Relaxed structures: O

Hydrostatic pressure was applied to O. The atoms and the lattice relaxed at each pressure.

O (C2/m), spin-polarized, relaxed in HSE06+D3 (VASP):
{"group": "C2/m", "cell": {"a": 6.044, "b": 3.435, "c": 4.319, "beta": 122.64}, "sites": [["O", "4i", 0.0184, 0, 0.1522]]}

O (C2/m), at 1.5 GPa, spin-polarized, relaxed in HSE06+D3 (VASP):
{"group": "C2/m", "cell": {"a": 5.684, "b": 3.203, "c": 4.083, "beta": 122.78}, "sites": [["O", "4i", 0.0199, 0, 0.1611]]}

O (C2/m), at 1.5 GPa, spin-polarized, relaxed in rVV10 (our DFT code):
{"group": "C2/m", "cell": {"a": 5.472, "b": 3.142, "c": 4.059, "beta": 122.99}, "sites": [["O", "4i", 0.0211, 0, 0.1647]]}

O (C2/m), at 1.5 GPa, spin-polarized, relaxed in r2SCAN+D3(BJ) (our DFT code):
{"group": "C2/m", "cell": {"a": 5.412, "b": 3.131, "c": 4.078, "beta": 121.95}, "sites": [["O", "4i", 0.0228, 0, 0.1615]]}

O (C2/m), at 3 GPa, spin-polarized, relaxed in HSE06+D3 (VASP):
{"group": "C2/m", "cell": {"a": 5.447, "b": 3.096, "c": 3.987, "beta": 122.61}, "sites": [["O", "4i", 0.0227, 0, 0.1659]]}

O (C2/m), at 3 GPa, spin-polarized, relaxed in rVV10 (our DFT code):
{"group": "C2/m", "cell": {"a": 5.308, "b": 3.043, "c": 3.975, "beta": 122.91}, "sites": [["O", "4i", 0.0222, 0, 0.1683]]}

O (C2/m), at 3 GPa, spin-polarized, relaxed in r2SCAN+D3(BJ) (our DFT code):
{"group": "C2/m", "cell": {"a": 5.255, "b": 3.031, "c": 3.982, "beta": 122.06}, "sites": [["O", "4i", 0.024, 0, 0.1656]]}

O (C2/m), at 4.5 GPa, spin-polarized, relaxed in HSE06+D3 (VASP):
{"group": "C2/m", "cell": {"a": 5.312, "b": 3.024, "c": 3.922, "beta": 122.59}, "sites": [["O", "4i", 0.0236, 0, 0.1687]]}

O (C2/m), at 4.5 GPa, spin-polarized, relaxed in rVV10 (our DFT code):
{"group": "C2/m", "cell": {"a": 5.202, "b": 2.975, "c": 3.917, "beta": 122.84}, "sites": [["O", "4i", 0.0229, 0, 0.1708]]}

O (C2/m), at 4.5 GPa, spin-polarized, relaxed in r2SCAN+D3(BJ) (our DFT code):
{"group": "C2/m", "cell": {"a": 5.151, "b": 2.964, "c": 3.919, "beta": 122.15}, "sites": [["O", "4i", 0.0243, 0, 0.1682]]}
